Relaxed structures: Au8Ge

One point defect at a time was put into Au8Ge: Ge-on-Au antisite (next to 10 Au and 2 Ge); Ge-on-Au antisite (next to 11 Au and 1 Ge). The perfect cell has 27 atoms. Its lattice was held, and the atoms relaxed.

A neutral Ge-on-Au antisite (next to 10 Au and 2 Ge) in Au8Ge (I4/mmm), 27-atom cell, relaxed in r2SCAN:
{"group": "Fmm2", "cell": {"a": 12.317, "b": 12.429, "c": 12.429}, "sites": [["Au", "4a", 0, 0, 0.6745], ["Au", "8c", 0, 0.1491, 0.4953], ["Au", "8c", 0, 0.1637, 0.8362], ["Au", "8c", 0, 0.1836, 0.1613], ["Au", "8d", 0.1459, 0, 0.1712], ["Au", "8d", 0.1758, 0, 0.8351], ["Au", "16e", 0.1641, 0.1695, 0.3305], ["Au", "16e", 0.1643, 0.1691, 0.9992], ["Au", "16e", 0.1705, 0.1602, 0.6643], ["Ge", "4a", 0, 0, 0.3356], ["Ge", "4a", 0, 0, 0.9882], ["Ge", "8d", 0.1867, 0, 0.5136]]}

A neutral Ge-on-Au antisite (next to 10 Au and 2 Ge) in Au8Ge (I4/mmm), 27-atom cell, relaxed in PBEsol:
{"group": "Fmm2", "cell": {"a": 12.175, "b": 12.319, "c": 12.319}, "sites": [["Au", "4a", 0, 0, 0.6691], ["Au", "8c", 0, 0.1579, 0.4986], ["Au", "8c", 0, 0.1674, 0.1645], ["Au", "8c", 0, 0.1697, 0.8336], ["Au", "8d", 0.1655, 0, 0.8351], ["Au", "8d", 0.1659, 0, 0.1665], ["Au", "16e", 0.1652, 0.1681, 0.9996], ["Au", "16e", 0.1665, 0.1669, 0.667], ["Au", "16e", 0.1666, 0.1642, 0.3341], ["Ge", "4a", 0, 0, 0.3258], ["Ge", "4a", 0, 0, 0.9934], ["Ge", "8d", 0.1743, 0, 0.5061]]}

A neutral Ge-on-Au antisite (next to 11 Au and 1 Ge) in Au8Ge (I4/mmm), 27-atom cell, relaxed in r2SCAN:
{"group": "Imm2", "cell": {"a": 8.789, "b": 12.317, "c": 8.789}, "sites": [["Au", "2a", 0, 0, 0.3135], ["Au", "4c", 0.1637, 0.5, 0.1632], ["Au", "4c", 0.1661, 0.5, 0.5081], ["Au", "4c", 0.1676, 0.5, 0.8335], ["Au", "4d", 0, 0.3307, 0.6767], ["Au", "4d", 0, 0.3365, 0.3414], ["Au", "8e", 0.1644, 0.1581, 0.8351], ["Au", "8e", 0.166, 0.1662, 0.498], ["Au", "8e", 0.1679, 0.174, 0.1675], ["Ge", "2a", 0, 0, 0.0013], ["Ge", "2a", 0, 0, 0.637], ["Ge", "4d", 0, 0.3315, 0.9998]]}

A neutral Ge-on-Au antisite (next to 11 Au and 1 Ge) in Au8Ge (I4/mmm), 27-atom cell, relaxed in PBEsol:
{"group": "Imm2", "cell": {"a": 8.711, "b": 12.175, "c": 8.711}, "sites": [["Au", "2a", 0, 0, 0.3298], ["Au", "4c", 0.1655, 0.5, 0.1639], ["Au", "4c", 0.1661, 0.5, 0.5043], ["Au", "4c", 0.1664, 0.5, 0.834], ["Au", "4d", 0, 0.3317, 0.6714], ["Au", "4d", 0, 0.3352, 0.3359], ["Au", "8e", 0.1643, 0.1608, 0.8333], ["Au", "8e", 0.1665, 0.1696, 0.1667], ["Au", "8e", 0.1675, 0.1678, 0.4986], ["Ge", "2a", 0, 0, 0.0081], ["Ge", "2a", 0, 0, 0.6512], ["Ge", "4d", 0, 0.3325, 0.9987]]}
